Relaxed structures: MnRh2TeO8

One point defect at a time was put into MnRh2TeO8: O vacancy (next to 2 Rh and 1 Te); O vacancy (next to 1 Mn, 1 Rh and 1 Te). The perfect cell has 24 atoms. Its lattice was held, and the atoms relaxed.

A neutral O vacancy (next to 2 Rh and 1 Te) in MnRh2TeO8 (P2/m), 24-atom cell, spin-polarized, relaxed in r2SCAN:
23
Lattice="-4.4227 0 -4.5663 4.5328 0 -4.6057 4.4778 -6.1315 -0.0197" pbc="T T T"
O 3.606 -4.673 -8.419
O 5.803 -6.068 -7.758
O 1.356 -3.066 -7.717
Rh 2.306 -4.683 -6.899
Rh 2.306 -1.449 -6.899
O 3.295 -3.066 -6.097
O -1.169 -0.03 -6.068
O 0.976 -4.666 -5.402
O 5.439 -4.587 -5.425
O 0.976 -1.466 -5.402
Mn 0.048 -6.114 -4.583
Te 4.535 -3.066 -4.608
Mn 0.048 -0.018 -4.583
Te 0.172 -3.066 -4.435
O 3.588 -4.579 -3.825
O 3.588 -1.552 -3.825
O -0.927 -1.458 -3.814
O 1.27 -0.063 -3.152
Rh 2.283 -4.555 -2.288
Rh 2.283 -1.577 -2.288
O 3.254 -6.101 -1.502
O 3.308 -3.066 -1.398
O 0.906 -1.545 -0.819

A neutral O vacancy (next to 2 Rh and 1 Te) in MnRh2TeO8 (P2/m), 24-atom cell, spin-polarized, relaxed in PBEsol (doubtful):
23
Lattice="-4.4317 0 -4.5939 4.4815 0 -4.5749 4.4566 -6.1367 0.0095" pbc="T T T"
O 3.542 -4.712 -8.375
O 5.755 -6.076 -7.731
O 1.319 -3.068 -7.676
Rh 2.252 -4.694 -6.879
Rh 2.252 -1.443 -6.879
O 3.215 -3.068 -6.11
O -1.209 -0.018 -6.053
O 0.94 -4.705 -5.398
O 5.384 -4.625 -5.401
O 0.94 -1.432 -5.398
Mn 8.92 -6.123 -4.571
Te 4.49 -3.068 -4.579
Mn 0.007 -0.013 -4.59
Te 0.215 -3.068 -4.35
O 3.535 -4.616 -3.799
O 3.535 -1.52 -3.799
O -0.939 -1.425 -3.8
O 1.273 -0.061 -3.156
Rh 2.245 -4.536 -2.287
Rh 2.245 -1.6 -2.287
O 3.223 -6.119 -1.459
O 3.193 -3.068 -1.436
O 0.902 -1.511 -0.826

A neutral O vacancy (next to 1 Mn, 1 Rh and 1 Te) in MnRh2TeO8 (P2/m), 24-atom cell, spin-polarized, relaxed in r2SCAN:
23
Lattice="-4.4227 0 -4.5663 4.5328 0 -4.6057 4.4778 -6.1315 -0.0197" pbc="T T T"
O 3.669 -4.602 -8.369
O 5.815 -6.122 -7.741
O 1.319 -3.049 -7.635
Rh 2.309 -4.61 -6.878
Rh 2.263 -1.519 -6.838
O 3.353 -6.093 -6.079
O 7.674 -6.128 -5.984
O 3.149 -3.044 -5.97
O 0.942 -4.627 -5.397
O 0.907 -1.538 -5.362
Te 4.692 -3.092 -4.746
Te 0.033 -3.076 -4.567
Mn -0.031 -0.033 -4.516
O 3.727 -1.572 -3.864
O 3.65 -4.581 -3.796
O -0.926 -1.639 -3.702
O 5.879 -6.097 -3.3
O 1.324 -3.058 -3.147
Rh 2.307 -4.638 -2.352
Rh 2.33 -1.459 -2.367
O 3.171 -3.059 -1.426
O 0.959 -1.382 -0.892
Mn 0.011 -0.011 -0.017

A neutral O vacancy (next to 1 Mn, 1 Rh and 1 Te) in MnRh2TeO8 (P2/m), 24-atom cell, spin-polarized, relaxed in PBEsol (doubtful):
23
Lattice="-4.4317 0 -4.5939 4.4815 0 -4.5749 4.4566 -6.1367 0.0095" pbc="T T T"
O 3.581 -4.669 -8.344
O 5.741 -6.125 -7.706
O 1.291 -3.056 -7.612
Rh 2.255 -4.632 -6.862
Rh 2.216 -1.496 -6.828
O 3.293 -6.106 -6.05
O 3.09 -3.053 -5.985
O 7.6 -6.129 -5.932
O 0.925 -4.698 -5.399
O 0.889 -1.471 -5.365
Te 4.654 -3.113 -4.728
Te 0.01 -3.08 -4.569
Mn -0.045 -0.028 -4.53
O 3.622 -4.618 -3.788
O 3.67 -1.558 -3.834
O -0.952 -1.553 -3.715
O 5.814 -6.111 -3.242
O 1.304 -3.053 -3.077
Rh 2.243 -4.643 -2.295
Rh 2.304 -1.463 -2.35
O 3.101 -3.056 -1.424
O 0.954 -1.365 -0.883
Mn 0.006 -0.011 -0.014
